Crystal record: ZrPtNiPd3 (R3m)

ZrPtNiPd3 was built from ZrPtNi4 (F-43m) by replacing 75% of the Ni by Pd in an ordered pattern.

The geometry is from r2SCAN (our DFT code, 500 eV cutoff) under symmetry constraints. Values from PBEsol (our DFT code), the machine-learned potential SevenNet-l3i5 and LDA (VASP) follow a separate relaxation.

Computing times, on virtual CPUs of a shared AMD EPYC server
Method | k-points | One run
r2SCAN (our DFT code) | 10×10×10 | 2.6 min on 1 CPU
PBEsol (our DFT code) | 10×10×10 | 92 s on 1 CPU
LDA (VASP) | 10×10×10 | not given
r2SCAN (our DFT code, second run) | 10×10×10 | 90 s on 1 CPU
SevenNet-l3i5 | n/a | under 1 s on 1 CPU
One run is the wall time to compute the 6-atom cell from scratch, at fixed geometry with those k-points, plus any analysis of its bands, orbitals and charges, which differs between methods.

A machine-learned potential finds that this structure, once disturbed, distorts and gains at least 75 meV per atom. r2SCAN: This metal's shear constants change too much with the k-mesh or smearing to give. The properties listed below are for a state with no moment on Ni. The density of states is a broadened average over interpolated bands, and can be 20% or more from the value at the Fermi level itself.

data_ZrPtNiPd3
_symmetry_space_group_name_H-M 'R3m'
_symmetry_Int_Tables_number 160
_cell_length_a 5.173
_cell_length_b 5.173
_cell_length_c 11.885
_cell_angle_alpha 90
_cell_angle_beta 90
_cell_angle_gamma 120
loop_
_atom_site_label
_atom_site_fract_x
_atom_site_fract_y
_atom_site_fract_z
Ni1 0 0 0.3755
Pd1 0.1673 0.3346 0.2082
Zr1 0 0 0.9979
Pt1 0 0 0.7519

At 0 K, PBEsol finds a vibration that is very soft or unstable.

Property | r2SCAN | PBEsol | SevenNet-l3i5 | LDA
Formation energy (eV/atom) | −0.457 | −0.452 | −0.433 | −0.468
Volume per atom (Å³) | 15.30 | 15.01 | 15.98 | 14.68
Bulk modulus (GPa) | 199 | n/a | n/a | n/a
Density of states within 0.4 eV of E_F (states/eV per atom) | 0.75 | 0.84 | n/a | 0.80

It has no band gap in r2SCAN, and the states at the Fermi level are mainly Pd d and Ni d.